Computed properties of La4SeS3 (Pm-3m)

This crystal was derived from LaS (Fm-3m) by replacing 25% of the S by Se in an ordered pattern.

Method
The geometry is from PBEsol (VASP, 450 eV cutoff) under symmetry constraints. Values from the machine-learned potential PET-OMAD-S follow a separate relaxation.

Computing times, on virtual CPUs of a shared server
Method | k-points | One run
PBEsol (VASP) | 7×7×7 | 2.2 min on 1 CPU
PET-OMAD-S | n/a | under 1 s on 1 CPU
One run is the wall time to compute the 8-atom cell from scratch, at fixed geometry with those k-points, plus any analysis of its bands, orbitals and charges, which differs between methods.

The formation energy's elemental references include the S8 molecule. The thermal expansion is from quasi-harmonic theory to first order, for the perfect crystal. Against 85 measured crystals, PBEsol's mean coefficient was typically 8% off in insulators and 12% in metals, mostly too low, and one time in ten a quarter off or more. The phonons were computed in supercells, with k-meshes of their own and a smearing of 0.3 eV. The learned potential's expansion is only a rough guide: typically 10% off PBEsol's, and at times a third or more. A metal's electrons add a small part, which the learned potential leaves out. The heat capacity is that of harmonic phonons and any free electrons at the static lattice, with the work of expansion. Against 97 measured crystals, PBEsol's heat capacity was typically 1.5% off, and one time in ten 5% or more.

Structure
The crystal is cubic (Pm-3m). Its primitive cell in JSON:
{"lattice_angstrom": [[5.8607, 0.0, 0.0], [0.0, -5.8607, 0.0], [0.0, 0.0, -5.8607]], "species": ["Se", "S", "S", "S", "La", "La", "La", "La"], "fractional": [[0.5, 0.5, 0.5], [0.5, 0.0, 0.0], [0.0, 0.5, 0.0], [0.0, 0.0, 0.5], [0.0, 0.0, 0.0], [0.0, 0.5, 0.5], [0.5, 0.0, 0.5], [0.5, 0.5, 0.0]]}

Properties
Method | Formation energy (eV/atom) | Volume per atom (Å³) | Mean linear thermal expansion coefficient at 300 K (10⁻⁶/K) | Heat capacity at constant pressure at 300 K (J/(K·mol of atoms))
PBEsol | −2.174 | 25.16 | 10.1 | 24.3
PET-OMAD-S | −2.007 | 25.15 | 15.5 | 24.7

It has no band gap in PBEsol, and the states at the Fermi level are mainly La d and La f.

Stability
At 0 K, PBEsol finds no imaginary vibration at the zone centre. Its PBEsol energy of mixing from LaS and LaSe in the Fm-3m structure is +16 meV/atom.